Relaxed structures: Ga15HgAs16

A second Hg atom was put on Ga sites at different distances from the first, in Hg-doped GaAs. All runs used one cell of 32 atoms, in which the atoms and the lattice relaxed.

Ga15HgAs16 (I-43m), relaxed in PBE (GPAW):
{"group": "I-43m", "cell": {"a": 11.581}, "sites": [["As", "8c", 0.1307, 0.1307, 0.8693], ["As", "24g", 0.1236, 0.1236, 0.374], ["Ga", "6b", 0, 0, 0.5], ["Ga", "24g", 0.0019, 0.2515, 0.7485], ["Hg", "2a", 0, 0, 0]]}

Ga7HgAs8 (Cm), close pair, relaxed in PBE (GPAW):
{"group": "Cm", "cell": {"a": 11.724, "b": 16.49, "c": 10.027, "beta": 125.78}, "sites": [["As", "2a", 0.2332, 0.5, 0.7499], ["As", "2a", 0.2482, 0, 0.75], ["As", "2a", 0.486, 0, 0.2402], ["As", "2a", 0.4958, 0.5, 0.2598], ["As", "4b", 0.0027, 0.25, 0.25], ["As", "4b", 0.1245, 0.3756, 0.0032], ["As", "4b", 0.1287, 0.1314, 0.997], ["As", "4b", 0.2527, 0.2532, 0.75], ["As", "4b", 0.3713, 0.1244, 0.4968], ["As", "4b", 0.3817, 0.3685, 0.503], ["Ga", "2a", 0.2494, 0, 0.4995], ["Ga", "2a", 0.4999, 0, 0.0005], ["Ga", "4b", 0.0017, 0.2509, 0], ["Ga", "4b", 0.1195, 0.3742, 0.75], ["Ga", "4b", 0.1302, 0.129, 0.75], ["Ga", "4b", 0.2516, 0.249, 0.5], ["Ga", "4b", 0.3741, 0.1273, 0.2477], ["Ga", "4b", 0.3764, 0.3727, 0.2523], ["Hg", "2a", 0.0028, 0, 0.9983], ["Hg", "2a", 0.2546, 0.5, 0.5016]]}

Ga7HgAs8 (P-4m2), far pair, relaxed in PBE (GPAW):
{"group": "P-4m2", "cell": {"a": 8.182, "c": 5.877}, "sites": [["As", "4j", 0, 0.2596, 0.7346], ["As", "4k", 0.2517, 0.5, 0.2446], ["Ga", "1b", 0.5, 0.5, 0], ["Ga", "2g", 0, 0.5, 0.9974], ["Ga", "4i", 0.2536, 0.2536, 0.5], ["Hg", "1a", 0, 0, 0]]}
